Sr4RuMnO8 (Cmmm)

The starting structure is Materials Project mp-1218516.

Method
VASP relaxed the atoms and the lattice in PBE+U, with PBE PAW potentials (O, Mn_pv, Sr_sv, Ru_pv), a 520 eV cutoff, Gaussian smearing of 0.05 eV, U = 3.9 eV on Mn d and 5×5×4 k-points along the computed cell's own vectors. r2SCAN was run once at that geometry, with no U, from the same starting spins. The spins are collinear and spin–orbit coupling is left out, so no moment has an orbital part. An atom's moment is the part within a sphere round it, so the atoms' moments needn't add up to the cell's. In a test, such moments on V to Ni lay typically 0.2 to 0.4 μB from measured ordered moments. In a test, a search of spin orders like the one below ended with antiparallel spins for three in four known antiferromagnets, and with parallel ones for seven in eight ferromagnets.

Computing times, on virtual CPUs of a shared server
Method | k-points | Work | Runs | Total CPU time
PBE+U (VASP) | 5×5×4 | 1 cell of 14 atoms, relaxed | 7 | 2.9 h
r2SCAN (VASP) | 5×5×4 | 1 cell of 14 atoms, fixed geometry | 1 | 32 min
A total includes any relaxation, mostly from another method's geometry, and further runs for band edges, spin states, other properties or references, whose cells and meshes can differ.

The PBE+U formation energy is against the pure elements, each relaxed by the same method but with no U on Mn. It includes the fitted corrections of Wang et al. (2021) that the Materials Project uses: −0.687 eV for each O and −1.668 eV for each Mn. In a test on known compounds, such values lay typically 0.05 eV per atom from measured enthalpies, and over 0.18 in one case of ten. It doesn't show whether the crystal is stable against other compounds.

Structure
The crystal is orthorhombic, Cmmm (No. 65), with a = 5.636 Å, b = 12.481 Å, c = 5.635 Å. These and the sites are of the conventional cell, and the computed one has 14 atoms.

Element | Site | Position | Spin moment in PBE+U (μB) | Spin moment in r2SCAN (μB)
O | 8o | 0.2434, 0, 0.2433 | −0.12 | −0.10
O | 4i | 0, 0.1612, 0 | −0.08 | −0.07
O | 4j | 0, 0.3423, 1/2 | −0.07 | −0.04
Mn | 2c | 0, 1/2, 1/2 | 3.81 | 3.64
Sr | 4i | 0, 0.3576, 0 | −0.01 | 0.00
Sr | 4j | 0, 0.1447, 1/2 | −0.01 | 0.00
Ru | 2a | 0, 0, 0 | −1.83 | −1.90

Results
Net spin moment of the 14-atom cell: PBE+U gives 1.00 μB, r2SCAN gives 1.00 μB
Formation energy: PBE+U gives −2.638 eV/atom
Volume: PBE+U gives 14.15 Å³ per atom

In PBE+U the state given has antiparallel spins that don't cancel, and a gap at the computed k-points. Its spins started with sizes of 5 μB on Mn and 2 μB on Ru. The crystal was first relaxed from a start with parallel spins, and two other patterns of signs were then tried at that geometry. The lower lay 32 meV per atom of Mn or Ru below the first state, so it was relaxed in its turn and is the one given. The first had parallel spins, with a net moment of 6.91 μB for this cell. An order that wasn't tried may lie lower. The relaxation kept the symmetry of the atoms and their starting spins. Any distortions of under 0.02 Å were then averaged out.